Relaxed structures: Na2AlBC2

Hydrostatic pressure was applied to Na2AlBC2. The atoms and the lattice relaxed at each pressure.

Na2AlBC2 (P-6m2), at 2 GPa, relaxed in PBEsol (GPAW):
{"group": "P-6m2", "cell": {"a": 3.147, "c": 8.505}, "sites": [["Al", "1d", "1/3", "2/3", 0.5], ["B", "1a", 0, 0, 0], ["C", "1b", 0, 0, 0.5], ["C", "1c", "1/3", "2/3", 0], ["Na", "2i", "2/3", "1/3", 0.2356]]}

Na2AlBC2 (P-6m2), at 4 GPa, relaxed in PBEsol (GPAW):
{"group": "P-6m2", "cell": {"a": 3.135, "c": 8.375}, "sites": [["Al", "1d", "1/3", "2/3", 0.5], ["B", "1a", 0, 0, 0], ["C", "1b", 0, 0, 0.5], ["C", "1c", "1/3", "2/3", 0], ["Na", "2i", "2/3", "1/3", 0.2358]]}

Na2AlBC2 (P-6m2), at 6 GPa, relaxed in PBEsol (GPAW):
{"group": "P-6m2", "cell": {"a": 3.124, "c": 8.265}, "sites": [["Al", "1d", "1/3", "2/3", 0.5], ["B", "1a", 0, 0, 0], ["C", "1b", 0, 0, 0.5], ["C", "1c", "1/3", "2/3", 0], ["Na", "2i", "2/3", "1/3", 0.236]]}
